Relaxed structures: Sr2NiCu

The outermost plane of Cu on both faces of a (10-10) film of Sr2NiCu was replaced by Co, Ag or Au. The film has 16 atoms in its cell. They relaxed, at the in-plane lattice that an earlier step gave it.

A (10-10) film of Sr2NiCu, about 7 Å thick (on the ordered crystal's own axes), relaxed in PBEsol:
16
Lattice="4.1556 0 0 0 15.4068 0 0 0 18.996" pbc="T T F"
Cu 0 3.852 6.513
Sr 0 9.68 6.737
Sr 0 13.43 6.737
Ni 2.078 3.852 7.631
Ni 2.078 11.555 7.872
Sr 0 1.898 8.677
Sr 0 5.805 8.677
Cu 0 11.555 9.039
Cu 2.078 3.852 9.957
Sr 2.078 9.602 10.319
Sr 2.078 13.509 10.319
Ni 0 3.852 11.124
Ni 0 11.555 11.365
Sr 2.078 1.977 12.259
Sr 2.078 5.727 12.259
Cu 2.078 11.555 12.483

A (10-10) film of Sr2NiCu, about 7 Å thick (on the ordered crystal's own axes), with Co for the outermost Cu, spin-polarized, relaxed in PBEsol:
16
Lattice="4.1556 0 0 0 15.4068 0 0 0 18.9699" pbc="T T F"
Co 0 3.852 6.593
Sr 0 9.689 6.737
Sr 0 13.422 6.737
Ni 2.078 3.852 7.545
Ni 2.078 11.555 7.892
Sr 0 1.868 8.656
Sr 0 5.835 8.656
Cu 0 11.555 9.063
Cu 2.078 3.852 9.907
Sr 2.078 9.572 10.314
Sr 2.078 13.538 10.314
Ni 0 3.852 11.078
Ni 0 11.555 11.425
Sr 2.078 1.985 12.233
Sr 2.078 5.718 12.233
Co 2.078 11.555 12.377

A (10-10) film of Sr2NiCu, about 7 Å thick (on the ordered crystal's own axes), with Ag for the outermost Cu, relaxed in PBEsol:
16
Lattice="4.1556 0 0 0 15.4068 0 0 0 18.9699" pbc="T T F"
Ag 0 3.852 6.224
Sr 0 9.659 6.702
Sr 0 13.451 6.702
Ni 2.078 3.852 7.697
Ni 2.078 11.555 7.826
Sr 0 1.918 8.672
Sr 0 5.785 8.672
Cu 0 11.555 8.969
Cu 2.078 3.852 10.001
Sr 2.078 9.622 10.298
Sr 2.078 13.488 10.298
Ni 0 3.852 11.143
Ni 0 11.555 11.273
Sr 2.078 1.955 12.268
Sr 2.078 5.748 12.268
Ag 2.078 11.555 12.746
